Computed properties of BaLu2Hf (P-6m2)

BaLu2Hf was modelled from BaY2Zr (P-6m2; itself made from LaY by substitution) by replacing Y by Lu, then replacing Zr by Hf.

We optimised the atoms and lattice with plane-wave PBEsol in VASP, keeping the symmetry. We then ran rSCAN (GPAW) on the result. For comparison we relaxed it with the machine-learned potential PET-MAD-S 1.6.

Computing times, on virtual CPUs of a shared server
Method | k-points | One run
PBEsol (VASP) | 11×11×3 | not given
rSCAN (GPAW) | 11×11×3 | 5 min on 4 CPUs
PET-MAD-S 1.6 | n/a | under 1 s on 1 CPU
One run is the wall time to compute the 4-atom cell from scratch, at fixed geometry with those k-points, plus any analysis of its bands, orbitals and charges, which differs between methods.

The density of states is a broadened average over interpolated bands, and can be 20% or more from the value at the Fermi level itself. The Fermi velocity is from interpolated bands, which at times puts it 10 to 20% too low.

The crystal is hexagonal (P-6m2). Its primitive cell in extended XYZ format, in Å:
4
Lattice="2.9724 0 -1.7161 -2.9724 0 -1.7161 0 11.6258 0" pbc="T T T"
Lu 0 3.334 0
Lu 0 8.291 0
Hf -0.991 5.813 -1.716
Ba 0.991 0 -1.716

At 0 K, PET-MAD-S 1.6 finds almost no stiffness against one strain. In PBEsol it is unstable against its elements.

Method | Formation energy (eV/atom) | Volume per atom (Å³) | Density of states at E_F (states/eV per atom) | Mean Fermi velocity (10⁵ m/s)
PBEsol | 0.236 | 29.65 | 1.04 | 3.0
PET-MAD-S 1.6 | 0.233 | 30.31 | n/a | n/a
rSCAN | n/a | n/a | 0.93 | 3.3

It has no band gap in PBEsol.